Computed properties of Sb3Al5N7P (P3m1)

Sb3Al5N7P was derived from In3Al5N7P (P3m1; itself made from AlN by substitution) by replacing In by Sb.

Method
VASP relaxed the cell in r2SCAN, with PBE PAW potentials (N, Al, P, Sb), a 520 eV cutoff, Gaussian smearing of 0.1 eV. A copy was also relaxed with PBEsol (VASP).

Computing times, on virtual CPUs of a shared AMD EPYC server
Method | k-points | One run
r2SCAN (VASP) | 12×12×2 | not given
r2SCAN (GPAW) | 12×12×2 | 18 min on 8 CPUs
PBEsol (VASP) | 12×12×2 | not given
One run is the wall time to compute the 16-atom cell from scratch, at fixed geometry with those k-points, plus any analysis of its bands, orbitals and charges, which differs between methods.

A machine-learned potential finds that this structure, once disturbed, distorts and gains at least 97 meV per atom. The formation energy's elemental references include orthorhombic P. The density of states is a broadened average over interpolated bands, and can be 20% or more from the value at the Fermi level itself.

Structure
data_Sb3Al5N7P
_symmetry_space_group_name_H-M 'P3m1'
_symmetry_Int_Tables_number 156
_cell_length_a 3.146
_cell_length_b 3.146
_cell_length_c 26.249
_cell_angle_alpha 90
_cell_angle_beta 90
_cell_angle_gamma 120
loop_
_atom_site_label
_atom_site_fract_x
_atom_site_fract_y
_atom_site_fract_z
N1 0.3333 0.6667 0.2063
N2 0 0 0.113
N3 0.3333 0.6667 0.4695
N4 0 0 0.3806
N5 0.3333 0.6667 0.7159
N6 0 0 0.6253
N7 0 0 0.808
Al1 0.3333 0.6667 0.1342
Al2 0.3333 0.6667 0.3914
Al3 0.3333 0.6667 0.6414
Al4 0 0 0.7337
Al5 0.3333 0.6667 0.8266
P1 0.3333 0.6667 0.921
Sb1 0 0 0.2532
Sb2 0 0 0.5122
Sb3 0 0 0.0275

Properties
Property | Method and value
Formation energy (eV/atom) | r2SCAN gives −0.620, PBEsol gives −0.567
Volume per atom (Å³) | r2SCAN gives 14.06, PBEsol gives 13.77
Density of states within 0.4 eV of E_F (states/eV per atom) | r2SCAN gives 0.27, PBEsol gives 0.28

It has no band gap in r2SCAN. In GPAW, r2SCAN gives a formation energy of −0.559 eV/atom.

Stability
At 0 K, the machine-learned potential PET-OMAD-S finds it unstable, with imaginary vibration at the zone centre (down to 45i cm⁻¹).